Relaxed structures: CsRbCd2P2

One point defect at a time was put into CsRbCd2P2: Cd-on-P antisite; Rb vacancy; Cs-on-Rb antisite. The perfect cell has 24 atoms. Its lattice was held, and the atoms relaxed.

CsRbCd2P2 (P-3m1), relaxed in r2SCAN+D4:
{"group": "P-3m1", "cell": {"a": 4.414, "c": 11.035}, "sites": [["Cd", "2d", "1/3", "2/3", 0.2609], ["Cs", "1a", 0, 0, 0], ["P", "2d", "1/3", "2/3", 0.7401], ["Rb", "1b", 0, 0, 0.5]]}

A neutral Cd-on-P antisite in CsRbCd2P2 (P-3m1), 24-atom cell, spin-polarized, relaxed in r2SCAN:
{"group": "P3m1", "cell": {"a": 8.849, "c": 11.124}, "sites": [["Cd", "1a", 0, 0, 0.2601], ["Cd", "1a", 0, 0, 0.7439], ["Cd", "1b", "1/3", "2/3", 0.7384], ["Cd", "3d", 0.3538, 0.1769, 0.7406], ["Cd", "3d", 0.5003, 0.0005, 0.2609], ["Cs", "1c", "2/3", "1/3", 0.0044], ["Cs", "3d", 0.1713, 0.3427, 0.0046], ["P", "1b", "1/3", "2/3", 0.2637], ["P", "3d", 0.0042, 0.5021, 0.7384], ["P", "3d", 0.3335, 0.1667, 0.2576], ["Rb", "1c", "2/3", "1/3", 0.4946], ["Rb", "3d", 0.1689, 0.3378, 0.4962]]}

A neutral Cd-on-P antisite in CsRbCd2P2 (P-3m1), 24-atom cell, spin-polarized, relaxed in PBEsol:
{"group": "P3m1", "cell": {"a": 8.762, "c": 10.964}, "sites": [["Cd", "1a", 0, 0, 0.2593], ["Cd", "1a", 0, 0, 0.7438], ["Cd", "1b", "1/3", "2/3", 0.7407], ["Cd", "3d", 0.3553, 0.1776, 0.7417], ["Cd", "3d", 0.5002, 0.0004, 0.2597], ["Cs", "1c", "2/3", "1/3", 0.0063], ["Cs", "3d", 0.1702, 0.3404, 0.0049], ["P", "1b", "1/3", "2/3", 0.2606], ["P", "3d", 0.0047, 0.5024, 0.7397], ["P", "3d", 0.3333, 0.1666, 0.2567], ["Rb", "1c", "2/3", "1/3", 0.4931], ["Rb", "3d", 0.1691, 0.3383, 0.496]]}

A neutral Cd-on-P antisite in CsRbCd2P2 (P-3m1), 24-atom cell, spin-polarized, relaxed in r2SCAN+D4:
{"group": "P3m1", "cell": {"a": 8.827, "c": 11.035}, "sites": [["Cd", "1b", "1/3", "2/3", 0.2603], ["Cd", "1b", "1/3", "2/3", 0.7438], ["Cd", "1c", "2/3", "1/3", 0.7379], ["Cd", "3d", 0.1566, 0.3131, 0.7404], ["Cd", "3d", 0.3328, 0.1664, 0.2613], ["Cs", "1a", 0, 0, 0.0043], ["Cs", "3d", 0.5048, 0.0097, 0.0045], ["P", "1c", "2/3", "1/3", 0.2641], ["P", "3d", 0.1666, 0.3332, 0.2578], ["P", "3d", 0.3375, 0.1688, 0.7379], ["Rb", "1a", 0, 0, 0.4948], ["Rb", "3d", 0.5021, 0.0042, 0.4963]]}

A neutral Rb vacancy in CsRbCd2P2 (P-3m1), 24-atom cell, relaxed in r2SCAN:
{"group": "P-3m1", "cell": {"a": 8.849, "c": 11.124}, "sites": [["Cd", "2d", "1/3", "2/3", 0.2577], ["Cd", "6i", 0.1636, 0.3272, 0.7328], ["Cs", "1a", 0, 0, 0], ["Cs", "3e", 0, 0.5, 0], ["P", "2d", "1/3", "2/3", 0.7324], ["P", "6i", 0.1677, 0.3355, 0.2506], ["Rb", "3f", 0, 0.5, 0.5]]}

A neutral Rb vacancy in CsRbCd2P2 (P-3m1), 24-atom cell, relaxed in PBEsol:
{"group": "P-3m1", "cell": {"a": 8.762, "c": 10.964}, "sites": [["Cd", "2d", "1/3", "2/3", 0.2564], ["Cd", "6i", 0.1638, 0.3276, 0.7342], ["Cs", "1a", 0, 0, 0], ["Cs", "3e", 0, 0.5, 0], ["P", "2d", "1/3", "2/3", 0.7329], ["P", "6i", 0.1677, 0.3354, 0.2484], ["Rb", "3f", 0, 0.5, 0.5]]}

A neutral Rb vacancy in CsRbCd2P2 (P-3m1), 24-atom cell, relaxed in r2SCAN+D4:
{"group": "P-3m1", "cell": {"a": 8.827, "c": 11.035}, "sites": [["Cd", "2d", "1/3", "2/3", 0.2584], ["Cd", "6i", 0.1636, 0.3271, 0.7319], ["Cs", "1a", 0, 0, 0], ["Cs", "3e", 0, 0.5, 0], ["P", "2d", "1/3", "2/3", 0.7324], ["P", "6i", 0.1677, 0.3354, 0.2515], ["Rb", "3f", 0, 0.5, 0.5]]}

A neutral Cs-on-Rb antisite in CsRbCd2P2 (P-3m1), 24-atom cell, relaxed in r2SCAN:
{"group": "P-3m1", "cell": {"a": 8.849, "c": 11.124}, "sites": [["Cd", "2d", "1/3", "2/3", 0.2576], ["Cd", "6i", 0.1669, 0.3337, 0.7423], ["Cs", "1a", 0, 0, 0], ["Cs", "1b", 0, 0, 0.5], ["Cs", "3e", 0, 0.5, 0], ["P", "2d", "1/3", "2/3", 0.7374], ["P", "6i", 0.1671, 0.3343, 0.255], ["Rb", "3f", 0, 0.5, 0.5]]}

A neutral Cs-on-Rb antisite in CsRbCd2P2 (P-3m1), 24-atom cell, relaxed in PBEsol:
{"group": "P-3m1", "cell": {"a": 8.762, "c": 10.964}, "sites": [["Cd", "2d", "1/3", "2/3", 0.2568], ["Cd", "6i", 0.1668, 0.3337, 0.7431], ["Cs", "1a", 0, 0, 0], ["Cs", "1b", 0, 0, 0.5], ["Cs", "3e", 0, 0.5, 0], ["P", "2d", "1/3", "2/3", 0.7387], ["P", "6i", 0.1671, 0.3342, 0.2541], ["Rb", "3f", 0, 0.5, 0.5]]}

A neutral Cs-on-Rb antisite in CsRbCd2P2 (P-3m1), 24-atom cell, relaxed in r2SCAN+D4:
{"group": "P-3m1", "cell": {"a": 8.827, "c": 11.035}, "sites": [["Cd", "2d", "1/3", "2/3", 0.2579], ["Cd", "6i", 0.1669, 0.3337, 0.7421], ["Cs", "1a", 0, 0, 0], ["Cs", "1b", 0, 0, 0.5], ["Cs", "3e", 0, 0.5, 0], ["P", "2d", "1/3", "2/3", 0.737], ["P", "6i", 0.1672, 0.3343, 0.2552], ["Rb", "3f", 0, 0.5, 0.5]]}
